Sn5C3Ge2 (P3m1)

Sn5C3Ge2 was derived from Si5C3Ge2 (P3m1; itself made from SiC by substitution) by replacing Si by Sn.

We optimised the atoms and lattice with plane-wave PBE in VASP, keeping the symmetry. For comparison we relaxed it with the machine-learned potential SevenNet-l3i5.

Computing times, on virtual CPUs of a shared server
Method | k-points | One run
PBE (VASP) | 12×12×2 | 4.5 min on 2 CPUs
SCAN (VASP) | 12×12×2 | 25 min on 1 CPU
SevenNet-l3i5 | n/a | under 1 s on 1 CPU
One run is the wall time to compute the 10-atom cell from scratch, at fixed geometry with those k-points, plus any analysis of its bands, orbitals and charges, which differs between methods.

A machine-learned potential finds that this structure, once disturbed, distorts and gains at least 71 meV per atom. The density of states is a broadened average over interpolated bands, and can be 20% or more from the value at the Fermi level itself. The formation energy's elemental references include diamond-cubic C.

Formation energy (eV/atom): PBE gives 0.642, SevenNet-l3i5 gives 0.653
Volume per atom (Å³): PBE gives 21.32, SevenNet-l3i5 gives 20.50
Density of states at E_F (states/eV per atom): PBE gives 0.22

It has no band gap in PBE, and the states at the Fermi level are mainly Sn p and Ge p.

At 0 K, SevenNet-l3i5 finds a vibration that is very soft or unstable. In PBE it is unstable against its elements.

The crystal is trigonal (P3m1). Its primitive cell in fractional coordinates:
a, b, c = 3.602, 3.602, 18.977 Å; α, β, γ = 90°, 90°, 120°
C 0.3333 0.6667 0.9485
C 0.6667 0.3333 0.1032
C 0.6667 0.3333 0.7935
Sn 0.3333 0.6667 0.3935
Sn 0.3333 0.6667 0.8323
Sn 0.6667 0.3333 0.9874
Sn 0 0 0.1435
Sn 0.6667 0.3333 0.6772
Ge 0 0 0.2881
Ge 0.3333 0.6667 0.5828